Relaxed structures: CaMgScWO6

In CaMgScWO6, every Sc atom was replaced by Y, La or Lu. Each began in the structure of CaMgScWO6, and the atoms and the lattice relaxed within its symmetry.

CaMgScWO6 (Cm), relaxed in r2SCAN+D3(BJ) (our DFT code):
{"group": "Cm", "cell": {"a": 9.292, "b": 5.613, "c": 5.342, "beta": 124.68}, "sites": [["Ca", "2a", 0.2506, 0.5, 0.2779], ["Mg", "2a", 0.2495, 0, 0.7019], ["O", "2a", 0.237, 0.5, 0.8463], ["O", "2a", 0.266, 0, 0.1099], ["O", "4b", 0.0698, 0.2394, 0.3452], ["O", "4b", 0.4282, 0.2314, 0.6858], ["Sc", "2a", 0.001, 0, 0.0011], ["W", "2a", 0.4999, 0, 0.5011]]}

CaMgScWO6 (Cm), relaxed in MS-B86bl (VASP):
{"group": "Cm", "cell": {"a": 9.417, "b": 5.685, "c": 5.413, "beta": 124.6}, "sites": [["Ca", "2a", 0.2507, 0.5, 0.277], ["Mg", "2a", 0.2502, 0, 0.7025], ["O", "2a", 0.2366, 0.5, 0.8426], ["O", "2a", 0.2662, 0, 0.1122], ["O", "4b", 0.0685, 0.2397, 0.345], ["O", "4b", 0.4292, 0.2303, 0.6867], ["Sc", "2a", 0.001, 0, 0.0009], ["W", "2a", 0, 0.5, 0.5013]]}

CaMgYWO6 (Cm), relaxed in PBEsol (our DFT code):
{"group": "Cm", "cell": {"a": 9.451, "b": 5.774, "c": 5.446, "beta": 123.71}, "sites": [["Ca", "2a", 0.2504, 0.5, 0.2864], ["Mg", "2a", 0.2511, 0, 0.6984], ["O", "2a", 0.2262, 0.5, 0.8515], ["O", "2a", 0.2778, 0, 0.1091], ["O", "4b", 0.0768, 0.2451, 0.3609], ["O", "4b", 0.4189, 0.2269, 0.6653], ["W", "2a", 0.0003, 0.5, 0.5013], ["Y", "2a", 0.0028, 0, 0.0008]]}

CaMgYWO6 (Cm), relaxed in r2SCAN+D3(BJ) (our DFT code):
{"group": "Cm", "cell": {"a": 9.45, "b": 5.795, "c": 5.435, "beta": 123.73}, "sites": [["Ca", "2a", 0.2496, 0.5, 0.2871], ["Mg", "2a", 0.251, 0, 0.6958], ["O", "2a", 0.2245, 0.5, 0.8497], ["O", "2a", 0.28, 0, 0.1078], ["O", "4b", 0.0773, 0.2427, 0.3627], ["O", "4b", 0.4182, 0.2261, 0.6656], ["W", "2a", 0.0004, 0.5, 0.5017], ["Y", "2a", 0.0037, 0, 0.0013]]}

CaMgYWO6 (Cm), relaxed in HSE06 (our DFT code):
{"group": "Cm", "cell": {"a": 9.479, "b": 5.818, "c": 5.429, "beta": 123.78}, "sites": [["Ca", "2a", 0.2481, 0.5, 0.2875], ["Mg", "2a", 0.2514, 0, 0.6953], ["O", "2a", 0.2227, 0.5, 0.8461], ["O", "2a", 0.2818, 0, 0.1109], ["O", "4b", 0.0767, 0.2425, 0.3615], ["O", "4b", 0.4188, 0.2262, 0.6659], ["W", "2a", 0.0007, 0.5, 0.5029], ["Y", "2a", 0.0043, 0, 0.0025]]}

CaMgLaWO6 (Cm), relaxed in PBEsol (our DFT code):
{"group": "Cm", "cell": {"a": 9.654, "b": 5.902, "c": 5.514, "beta": 122.45}, "sites": [["Ca", "2a", 0.248, 0.5, 0.295], ["La", "2a", 0.0067, 0, 0.0016], ["Mg", "2a", 0.2539, 0, 0.6941], ["O", "2a", 0.2106, 0.5, 0.8547], ["O", "2a", 0.2959, 0, 0.1081], ["O", "4b", 0.0839, 0.2479, 0.3787], ["O", "4b", 0.4081, 0.2231, 0.6432], ["W", "2a", 0.001, 0.5, 0.5028]]}

CaMgLaWO6 (Cm), relaxed in r2SCAN+D3(BJ) (our DFT code):
{"group": "Cm", "cell": {"a": 9.68, "b": 5.914, "c": 5.495, "beta": 122.24}, "sites": [["Ca", "2a", 0.2478, 0.5, 0.2968], ["La", "2a", 0.0104, 0, 0.0022], ["Mg", "2a", 0.2543, 0, 0.6926], ["O", "2a", 0.2074, 0.5, 0.8525], ["O", "2a", 0.2986, 0, 0.1065], ["O", "4b", 0.0839, 0.2455, 0.3807], ["O", "4b", 0.4059, 0.2223, 0.6418], ["W", "2a", 0.0016, 0.5, 0.5045]]}

CaMgLaWO6 (Cm), relaxed in HSE06 (our DFT code):
{"group": "Cm", "cell": {"a": 9.723, "b": 5.934, "c": 5.486, "beta": 122.22}, "sites": [["Ca", "2a", 0.2475, 0.5, 0.2981], ["La", "2a", 0.0135, 0, 0.004], ["Mg", "2a", 0.2562, 0, 0.6948], ["O", "2a", 0.2051, 0.5, 0.8493], ["O", "2a", 0.2977, 0, 0.1082], ["O", "4b", 0.0825, 0.2472, 0.3774], ["O", "4b", 0.4065, 0.2221, 0.6424], ["W", "2a", 0.002, 0.5, 0.506]]}

CaMgLuWO6 (Cm), relaxed in PBEsol (our DFT code):
{"group": "Cm", "cell": {"a": 9.394, "b": 5.731, "c": 5.418, "beta": 124.06}, "sites": [["Ca", "2a", 0.2505, 0.5, 0.2835], ["Lu", "2a", 0.0024, 0, 0.0005], ["Mg", "2a", 0.2504, 0, 0.6999], ["O", "2a", 0.2306, 0.5, 0.8504], ["O", "2a", 0.2728, 0, 0.1091], ["O", "4b", 0.0744, 0.2434, 0.3556], ["O", "4b", 0.4221, 0.2283, 0.6722], ["W", "2a", 0.0002, 0.5, 0.501]]}

CaMgLuWO6 (Cm), relaxed in r2SCAN+D3(BJ) (our DFT code):
{"group": "Cm", "cell": {"a": 9.382, "b": 5.751, "c": 5.406, "beta": 124.11}, "sites": [["Ca", "2a", 0.2497, 0.5, 0.284], ["Lu", "2a", 0.0032, 0, 0.0011], ["Mg", "2a", 0.2502, 0, 0.6972], ["O", "2a", 0.2291, 0.5, 0.8485], ["O", "2a", 0.2747, 0, 0.1078], ["O", "4b", 0.0749, 0.2409, 0.3571], ["O", "4b", 0.4216, 0.2276, 0.673], ["W", "2a", 0.0001, 0.5, 0.5012]]}

CaMgLuWO6 (Cm), relaxed in HSE06 (our DFT code):
{"group": "Cm", "cell": {"a": 9.42, "b": 5.786, "c": 5.408, "beta": 124.09}, "sites": [["Ca", "2a", 0.2482, 0.5, 0.2852], ["Lu", "2a", 0.0038, 0, 0.0022], ["Mg", "2a", 0.2505, 0, 0.6958], ["O", "2a", 0.2264, 0.5, 0.8451], ["O", "2a", 0.2777, 0, 0.1111], ["O", "4b", 0.0749, 0.2409, 0.3573], ["O", "4b", 0.4215, 0.2272, 0.6717], ["W", "2a", 0.0004, 0.5, 0.5024]]}

CaMgLuWO6 (Cm), held on the lattice of CaMgScWO6, relaxed in r2SCAN (our DFT code):
{"group": "Cm", "cell": {"a": 9.323, "b": 5.631, "c": 5.356, "beta": 124.65}, "sites": [["Ca", "2a", 0.249, 0.5, 0.281], ["Lu", "2a", 0.0041, 0, 0.001], ["Mg", "2a", 0.2504, 0, 0.6999], ["O", "2a", 0.2319, 0.5, 0.8532], ["O", "2a", 0.2721, 0, 0.1021], ["O", "4b", 0.0759, 0.241, 0.3585], ["O", "4b", 0.4201, 0.2276, 0.6721], ["W", "2a", 0.0003, 0.5, 0.5016]]}

CaMgLuWO6 (Cm), held on the lattice of CaMgScWO6, relaxed in PBEsol (our DFT code):
{"group": "Cm", "cell": {"a": 9.301, "b": 5.602, "c": 5.349, "beta": 124.65}, "sites": [["Ca", "2a", 0.2494, 0.5, 0.2804], ["Lu", "2a", 0.0037, 0, 0.0007], ["Mg", "2a", 0.2504, 0, 0.7021], ["O", "2a", 0.2335, 0.5, 0.8558], ["O", "2a", 0.2705, 0, 0.1021], ["O", "4b", 0.0759, 0.2426, 0.3575], ["O", "4b", 0.4202, 0.2284, 0.6714], ["W", "2a", 0.0002, 0.5, 0.5012]]}

CaMgLuWO6 (Cm), held on the lattice of CaMgScWO6, relaxed in r2SCAN+D3(BJ) (our DFT code):
{"group": "Cm", "cell": {"a": 9.292, "b": 5.613, "c": 5.342, "beta": 124.67}, "sites": [["Ca", "2a", 0.249, 0.5, 0.2808], ["Lu", "2a", 0.0044, 0, 0.0011], ["Mg", "2a", 0.2503, 0, 0.7], ["O", "2a", 0.2323, 0.5, 0.854], ["O", "2a", 0.2719, 0, 0.101], ["O", "4b", 0.0761, 0.2407, 0.3587], ["O", "4b", 0.4198, 0.2277, 0.6721], ["W", "2a", 0.0003, 0.5, 0.5016]]}

CaMgLuWO6 (Cm), held on the lattice of CaMgScWO6, relaxed in HSE06 (our DFT code):
{"group": "Cm", "cell": {"a": 9.311, "b": 5.65, "c": 5.339, "beta": 124.78}, "sites": [["Ca", "2a", 0.2472, 0.5, 0.2818], ["Lu", "2a", 0.0054, 0, 0.0022], ["Mg", "2a", 0.2504, 0, 0.6987], ["O", "2a", 0.23, 0.5, 0.8514], ["O", "2a", 0.2747, 0, 0.1034], ["O", "4b", 0.076, 0.2403, 0.359], ["O", "4b", 0.4197, 0.2273, 0.6709], ["W", "2a", 0.0007, 0.5, 0.5027]]}
